Computed properties of Pd4Ge (P-1)

The starting structure is a calculated one from the Alexandria database (agm003297797).

Structure relaxed by PBEsol in a DFT program. Also run on that structure: the hybrid HSE06. Relaxed separately: the machine-learned potential PET-OMat-S and r2SCAN.

Computing times, on virtual CPUs of a shared Intel Xeon server
Method | k-points | One run
PBEsol | 7×7×6 | 4.3 min on 1 CPU
r2SCAN | 7×7×6 | 1.9 min on 2 CPUs
HSE06 | 7×7×6 | 2.9 min on 12 CPUs
PET-OMat-S | n/a | under 1 s on 1 CPU
One run is the wall time to compute the 10-atom cell from scratch, at fixed geometry with those k-points, plus any analysis of its bands, orbitals and charges, which differs between methods.

HSE06 tends to make a metal's bands too wide and its moments too large, so a GGA is often nearer to measurement. The density of states is a broadened average over interpolated bands, and can be 20% or more from the value at the Fermi level itself.

The crystal is triclinic (P-1). Its primitive cell in extended XYZ format, in Å:
10
Lattice="5.224 0.0294 -0.0141 2.4151 4.6814 -0.0128 1.3467 2.1766 5.9694" pbc="T T T"
Ge 2.751 2.022 4.298
Ge 6.235 4.865 1.644
Pd 0.604 1.08 0.575
Pd 8.381 5.807 5.368
Pd 2.342 2.644 1.941
Pd 6.644 4.243 4.002
Pd 4.051 4.752 2.953
Pd 4.934 2.135 2.99
Pd 4.465 3.435 5.469
Pd 4.521 3.452 0.474

Formation energy (eV/atom): PBEsol gives −0.368, PET-OMat-S gives −0.360, r2SCAN gives −0.343
Volume per atom (Å³): PBEsol gives 14.57, PET-OMat-S gives 15.31, r2SCAN gives 14.94
Bulk modulus (GPa): PET-OMat-S gives 148
Density of states at E_F (states/eV per atom): PBEsol gives 0.52, HSE06 gives 0.36, r2SCAN gives 0.47
Highest phonon at Γ (cm⁻¹): PBEsol gives 244, PET-OMat-S gives 223

It has no band gap in PBEsol, and the states at the Fermi level are mainly Pd d. It has none in HSE06 either.

At 0 K, PBEsol finds no imaginary vibration at the zone centre.